Computed properties of CuSbPCl (P3m1)

This crystal was built from CuSbPI (P3m1; itself made from MnTe by substitution) by replacing I by Cl.

Method
We optimised the atoms and lattice with plane-wave PBE+D3(BJ) in VASP, keeping the symmetry. We then ran the hybrid r2SCANh (VASP) on the result. For comparison we relaxed it with the machine-learned potential MACE-MPA-0+D3(BJ).

Computing times, on virtual CPUs of a shared server
Method | k-points | One run
PBE+D3(BJ) (VASP) | 9×9×4 | not given
SCAN (GPAW) | 9×9×4 | 4.1 min on 2 CPUs
r2SCANh (VASP) | 5×5×2 | not given
MACE-MPA-0+D3(BJ) | n/a | under 1 s on 1 CPU
One run is the wall time to compute the 4-atom cell from scratch, at fixed geometry with those k-points, plus any analysis of its bands, orbitals and charges, which differs between methods.

The r2SCANh k-mesh misses a band edge, which was reached by a step of 0.51 eV along the PBE+D3(BJ) bands. The formation energy's elemental references include orthorhombic P. In PBE+D3(BJ), the valence edge lies off the points of symmetry and was only roughly located, which at times puts the hole mass 10% or more off.

Properties
Property | Method and value
Band gap (eV) | PBE+D3(BJ) gives 0.44, r2SCANh gives 1.08
Formation energy (eV/atom) | PBE+D3(BJ) gives −0.175, MACE-MPA-0+D3(BJ) gives −0.222
Volume per atom (Å³) | PBE+D3(BJ) gives 20.41, MACE-MPA-0+D3(BJ) gives 19.63
Harmonic-mean hole mass (m_e) | PBE+D3(BJ) gives 0.65
Highest TO phonon at Γ (cm⁻¹) | PBE+D3(BJ) gives 321, MACE-MPA-0+D3(BJ) gives 241

In PBE+D3(BJ) the gap is indirect.

Stability
At 0 K, PBE+D3(BJ) finds no imaginary vibration at the zone centre, though MACE-MPA-0+D3(BJ) finds it unstable against strain.

Structure
The crystal is trigonal (P3m1). Its primitive cell in POSCAR format:
CuSbPCl
1.0
3.723 0 0
-1.8615 3.2242 0
0 0 6.8014
P Cu Sb Cl
1 1 1 1
Direct
0.6667 0.3333 0.7125
0 0 0.521
0 0 0.9376
0.3333 0.6667 0.3289

Cu has 3 Cl at 2.52, 3 P at 2.51 and 1 Sb at 2.83 Å.